Cu2Sc2STe3 (C2)

Cu2Sc2STe3 was built from Cu2In2STe3 (C2) by replacing In by Sc.

The geometry is from r2SCAN (500 eV cutoff) under symmetry constraints. Values from the hybrid HSE06 and PBEsol follow a separate relaxation.

Computing times, on virtual CPUs of a shared AMD EPYC server
Method | k-points | One run
r2SCAN | 7×7×7 | 3.5 min on 1 CPU
PBEsol | 7×7×7 | 1.9 min on 1 CPU
HSE06 | 7×7×7 | 84 s on 12 CPUs
PBEsol0+SOC | 4×4×4 | 2.7 min on 16 CPUs
One run is the wall time to compute the 8-atom cell from scratch, at fixed geometry with those k-points, plus any analysis of its bands, orbitals and charges, which differs between methods. Semilocal runs correct the energies, forces and stresses of PBEsol0+SOC for a coarse k-mesh, and a single run's time leaves them out.

An atom moved by 0.9 Å as the cell relaxed, so its bonds may not be those that it was built with. The cell's proportions changed by 57% as it relaxed. Spin-orbit coupling is left out of the properties listed below, though the crystal holds Te. The formation energy's elemental references include the S8 molecule.

Property | r2SCAN | HSE06 | PBEsol
Band gap (eV) | 0.00 | 0.43 | 0.00
Formation energy (eV/atom) | −0.991 | −1.043 | −0.851
Volume per atom (Å³) | 23.36 | 23.52 | 22.23
Harmonic-mean electron mass (m_e) | n/a | 0.401 | n/a
Harmonic-mean hole mass (m_e) | n/a | 0.26 | n/a

It has no band gap in r2SCAN. The hybrid PBEsol0+SOC in a DFT program disagrees on the band gap, giving 0.70 eV. r2SCAN+D3(BJ)-ATM in a DFT program has no result, as its electronic state failed the program's own checks.

At 0 K, r2SCAN finds no imaginary vibration at the zone centre.

The crystal is monoclinic (C2). Its primitive cell in POSCAR format:
Cu2Sc2STe3
1.0
7.8839 -2.2106 -0.2792
7.8839 2.2106 -0.2792
-3.3736 0 5.4815
S Cu Sc Te
1 2 2 3
Direct
0.6605 0.3395 0.5
0.045 0.1629 0.8441
0.8371 0.955 0.1559
0.8542 0.3896 0.3846
0.6104 0.1458 0.6155
0.2173 0.7827 0
0.4538 0.0004 0.7376
0.9996 0.5462 0.2624